Relaxed structures: CaY2CrO6

Hydrostatic pressure was applied to CaY2CrO6. The atoms and the lattice relaxed at each pressure.

CaY2CrO6 (R-3), spin-polarized, relaxed in LAK (VASP):
{"group": "R-3", "cell": {"a": 5.758, "c": 13.565}, "sites": [["Ca", "3b", 0, 0, 0.5], ["Cr", "3a", 0, 0, 0], ["O", "18f", 0.0235, 0.7402, 0.0851], ["Y", "6c", 0, 0, 0.2229]]}

CaY2CrO6 (R-3), at 4 GPa, spin-polarized, relaxed in PBEsol (GPAW):
{"group": "R-3", "cell": {"a": 5.638, "c": 13.134}, "sites": [["Ca", "3b", 0, 0, 0.5], ["Cr", "3a", 0, 0, 0], ["O", "18f", 0.0264, 0.7413, 0.0853], ["Y", "6c", 0, 0, 0.2241]]}

CaY2CrO6 (R-3), at 4 GPa, spin-polarized, relaxed in LAK (VASP):
{"group": "R-3", "cell": {"a": 5.711, "c": 13.353}, "sites": [["Ca", "3b", 0, 0, 0.5], ["Cr", "3a", 0, 0, 0], ["O", "18f", 0.0266, 0.7405, 0.0848], ["Y", "6c", 0, 0, 0.2257]]}

CaY2CrO6 (R-3), at 8 GPa, spin-polarized, relaxed in PBEsol (GPAW):
{"group": "R-3", "cell": {"a": 5.601, "c": 12.936}, "sites": [["Ca", "3b", 0, 0, 0.5], ["Cr", "3a", 0, 0, 0], ["O", "18f", 0.0288, 0.7414, 0.0851], ["Y", "6c", 0, 0, 0.227]]}

CaY2CrO6 (R-3), at 8 GPa, spin-polarized, relaxed in LAK (VASP):
{"group": "R-3", "cell": {"a": 5.67, "c": 13.151}, "sites": [["Ca", "3b", 0, 0, 0.5], ["Cr", "3a", 0, 0, 0], ["O", "18f", 0.0293, 0.7407, 0.0845], ["Y", "6c", 0, 0, 0.2289]]}

CaY2CrO6 (R-3), at 12 GPa, spin-polarized, relaxed in PBEsol (GPAW):
{"group": "R-3", "cell": {"a": 5.569, "c": 12.758}, "sites": [["Ca", "3b", 0, 0, 0.5], ["Cr", "3a", 0, 0, 0], ["O", "18f", 0.0309, 0.7414, 0.0849], ["Y", "6c", 0, 0, 0.2295]]}

CaY2CrO6 (R-3), at 12 GPa, spin-polarized, relaxed in LAK (VASP):
{"group": "R-3", "cell": {"a": 5.637, "c": 12.989}, "sites": [["Ca", "3b", 0, 0, 0.5], ["Cr", "3a", 0, 0, 0], ["O", "18f", 0.0312, 0.7408, 0.0842], ["Y", "6c", 0, 0, 0.2313]]}
